Crystal record: PdAuAgCu (P4mm)

The starting structure is a calculated one from the Alexandria database (agm005179675).

Method
The geometry is from r2SCAN (VASP, 500 eV cutoff) under symmetry constraints. Values from PBEsol (VASP) and the machine-learned potential PET-MAD-S 1.6 follow a separate relaxation.

Computing times, on virtual CPUs of a shared Intel Xeon server
Method | k-points | One run
r2SCAN (VASP) | 12×12×5 | not given
r2SCAN (GPAW) | 12×12×5 | 1.9 min on 8 CPUs
PBEsol (VASP) | 12×12×5 | not given
v2-sregTM (VASP) | 12×12×5 | not given
PET-MAD-S 1.6 | n/a | under 1 s on 1 CPU
One run is the wall time to compute the 4-atom cell from scratch, at fixed geometry with those k-points, plus any analysis of its bands, orbitals and charges, which differs between methods.

The Fermi velocity is from interpolated bands, which at times puts it 10 to 20% too low. The density of states is a broadened average over interpolated bands, and can be 20% or more from the value at the Fermi level itself.

Structure
The crystal is tetragonal (P4mm). Its primitive cell in extended XYZ format, in Å:
4
Lattice="2.8968 0 0 0 2.8968 0 0 0 7.2945" pbc="T T T"
Cu 1.448 1.448 1.585
Pd 0 0 0.01
Ag 1.448 1.448 5.36
Au 0 0 3.285

Properties
Property | r2SCAN | PBEsol | PET-MAD-S 1.6
Formation energy (eV/atom) | −0.099 | −0.083 | −0.074
Volume per atom (Å³) | 15.30 | 14.84 | 15.39
Bulk modulus (GPa) | n/a | 163 | 123
Density of states at E_F (states/eV per atom) | 0.29 | 0.32 | n/a
Highest phonon at Γ (cm⁻¹) | n/a | 222 | 206
Mean Fermi velocity (10⁵ m/s) | 9.2 | 8.5 | n/a

It has no band gap in r2SCAN.

Stability
At 0 K, PBEsol finds no imaginary vibration at the zone centre.